Computed properties of NbW2CrAs2 (P4mm)

NbW2CrAs2 was built from NbW2CrP2 (P4mm; itself made from NbCrN by substitution) by replacing P by As.

Method
The geometry is from PBE (420 eV cutoff) under symmetry constraints. Single-point runs followed with r2SCAN. Values from the machine-learned potential PET-OMat-S follow a separate relaxation.

Computing times, on virtual CPUs of a shared Intel Xeon (Granite Rapids) server
Method | k-points | One run
PBE | 11×11×4 | 80 s on 1 CPU
r2SCAN | 11×11×4 | 4.2 min on 1 CPU
PET-OMat-S | n/a | under 1 s on 1 CPU
One run is the wall time to compute the 6-atom cell from scratch, at fixed geometry with those k-points, plus any analysis of its bands, orbitals and charges, which differs between methods.

The density of states is a broadened average over interpolated bands, and can be 20% or more from the value at the Fermi level itself. The properties listed below are for a state with no moment on Cr.

Structure
The crystal is tetragonal (P4mm). Its primitive cell in POSCAR format:
NbW2CrAs2
1.0
0 -3.2528 0
-3.2528 0 0
0 0 -9.045
As Cr Nb W
2 1 1 2
Direct
0 0 0.8827
0.5 0.5 0.1086
0 0 0.5765
0.5 0.5 0.7576
0.5 0.5 0.4281
0 0 0.2465

Properties
Property | Method and value
Formation energy (eV/atom) | PBE gives −0.046, PET-OMat-S gives −0.031
Volume per atom (Å³) | PBE gives 15.95, PET-OMat-S gives 15.84
Bulk modulus (GPa) | PET-OMat-S gives 156
Density of states within 0.4 eV of E_F (states/eV per atom) | PBE gives 0.60, r2SCAN gives 0.51

It has no band gap in PBE, and the states at the Fermi level are mainly W d and Cr d.

Stability
At 0 K, PET-OMat-S finds no imaginary vibration in a supercell of 24 atoms.